Relaxed structures: WPd12Sn3

One point defect at a time was put into WPd12Sn3: W-on-Pd antisite (site 1 of 5); Pd vacancy (site 3 of 5). The perfect cell has 32 atoms. Its lattice was held, and the atoms relaxed.

WPd12Sn3 (P4/mmm), relaxed in r2SCAN+D3(BJ)-ATM:
{"group": "P4/mmm", "cell": {"a": 3.955, "c": 15.953}, "sites": [["Pd", "1c", 0.5, 0.5, 0], ["Pd", "1d", 0.5, 0.5, 0.5], ["Pd", "2h", 0.5, 0.5, 0.2445], ["Pd", "4i", 0, 0.5, 0.117], ["Pd", "4i", 0, 0.5, 0.3735], ["Sn", "1b", 0, 0, 0.5], ["Sn", "2g", 0, 0, 0.2514], ["W", "1a", 0, 0, 0]]}

A neutral W-on-Pd antisite (site 1 of 5) in WPd12Sn3 (P4/mmm), 32-atom cell, relaxed in r2SCAN:
{"group": "I4/mmm", "cell": {"a": 5.608, "c": 32.007}, "sites": [["Pd", "2b", 0, 0, 0.5], ["Pd", "4e", 0, 0, 0.1231], ["Pd", "4e", 0, 0, 0.25], ["Pd", "4e", 0, 0, 0.3766], ["Pd", "16m", 0.2499, 0.2499, 0.4409], ["Pd", "16m", 0.25, 0.25, 0.1869], ["Sn", "4d", 0, 0.5, 0.25], ["Sn", "8g", 0, 0.5, 0.1253], ["W", "2a", 0, 0, 0], ["W", "4c", 0, 0.5, 0]]}

A neutral W-on-Pd antisite (site 1 of 5) in WPd12Sn3 (P4/mmm), 32-atom cell, relaxed in PBEsol:
{"group": "I4/mmm", "cell": {"a": 5.575, "c": 31.754}, "sites": [["Pd", "2b", 0, 0, 0.5], ["Pd", "4e", 0, 0, 0.1231], ["Pd", "4e", 0, 0, 0.2501], ["Pd", "4e", 0, 0, 0.3763], ["Pd", "16m", 0.2496, 0.2496, 0.4407], ["Pd", "16m", 0.2498, 0.2498, 0.187], ["Sn", "4d", 0, 0.5, 0.25], ["Sn", "8g", 0, 0.5, 0.1253], ["W", "2a", 0, 0, 0], ["W", "4c", 0, 0.5, 0]]}

A neutral W-on-Pd antisite (site 1 of 5) in WPd12Sn3 (P4/mmm), 32-atom cell, relaxed in r2SCAN+D3(BJ)-ATM:
{"group": "I4/mmm", "cell": {"a": 5.593, "c": 31.907}, "sites": [["Pd", "2b", 0, 0, 0.5], ["Pd", "4e", 0, 0, 0.1231], ["Pd", "4e", 0, 0, 0.25], ["Pd", "4e", 0, 0, 0.3765], ["Pd", "16m", 0.2498, 0.2498, 0.4407], ["Pd", "16m", 0.2499, 0.2499, 0.187], ["Sn", "4d", 0, 0.5, 0.25], ["Sn", "8g", 0, 0.5, 0.1253], ["W", "2a", 0, 0, 0], ["W", "4c", 0, 0.5, 0]]}

A neutral Pd vacancy (site 3 of 5) in WPd12Sn3 (P4/mmm), 32-atom cell, relaxed in r2SCAN:
{"group": "I4mm", "cell": {"a": 5.608, "c": 32.007}, "sites": [["Pd", "2a", 0, 0, 0.0014], ["Pd", "2a", 0, 0, 0.2487], ["Pd", "2a", 0, 0, 0.378], ["Pd", "2a", 0, 0, 0.5001], ["Pd", "2a", 0, 0, 0.6225], ["Pd", "2a", 0, 0, 0.7502], ["Pd", "2a", 0, 0, 0.8781], ["Pd", "8c", 0.249, 0.249, 0.5595], ["Pd", "8c", 0.2494, 0.2494, 0.1852], ["Pd", "8c", 0.2496, 0.2496, 0.313], ["Pd", "8c", 0.2498, 0.2498, 0.9422], ["Sn", "4b", 0, 0.5, 0.1253], ["Sn", "4b", 0, 0.5, 0.2491], ["Sn", "4b", 0, 0.5, 0.3742], ["W", "4b", 0, 0.5, 0.001]]}

A neutral Pd vacancy (site 3 of 5) in WPd12Sn3 (P4/mmm), 32-atom cell, relaxed in PBEsol:
{"group": "I4mm", "cell": {"a": 5.575, "c": 31.754}, "sites": [["Pd", "2a", 0, 0, 0.0013], ["Pd", "2a", 0, 0, 0.2488], ["Pd", "2a", 0, 0, 0.3778], ["Pd", "2a", 0, 0, 0.5001], ["Pd", "2a", 0, 0, 0.6226], ["Pd", "2a", 0, 0, 0.7502], ["Pd", "2a", 0, 0, 0.8779], ["Pd", "8c", 0.2489, 0.2489, 0.5596], ["Pd", "8c", 0.2495, 0.2495, 0.1854], ["Pd", "8c", 0.2496, 0.2496, 0.313], ["Pd", "8c", 0.2498, 0.2498, 0.942], ["Sn", "4b", 0, 0.5, 0.1252], ["Sn", "4b", 0, 0.5, 0.2491], ["Sn", "4b", 0, 0.5, 0.3744], ["W", "4b", 0, 0.5, 0.001]]}

A neutral Pd vacancy (site 3 of 5) in WPd12Sn3 (P4/mmm), 32-atom cell, relaxed in r2SCAN+D3(BJ)-ATM:
{"group": "I4mm", "cell": {"a": 5.593, "c": 31.907}, "sites": [["Pd", "2a", 0, 0, 0.0014], ["Pd", "2a", 0, 0, 0.2488], ["Pd", "2a", 0, 0, 0.3779], ["Pd", "2a", 0, 0, 0.5002], ["Pd", "2a", 0, 0, 0.6225], ["Pd", "2a", 0, 0, 0.7501], ["Pd", "2a", 0, 0, 0.878], ["Pd", "8c", 0.2491, 0.2491, 0.1852], ["Pd", "8c", 0.2493, 0.2493, 0.5597], ["Pd", "8c", 0.2497, 0.2497, 0.313], ["Pd", "8c", 0.2498, 0.2498, 0.9421], ["Sn", "4b", 0, 0.5, 0.1252], ["Sn", "4b", 0, 0.5, 0.2491], ["Sn", "4b", 0, 0.5, 0.3743], ["W", "4b", 0, 0.5, 0.001]]}
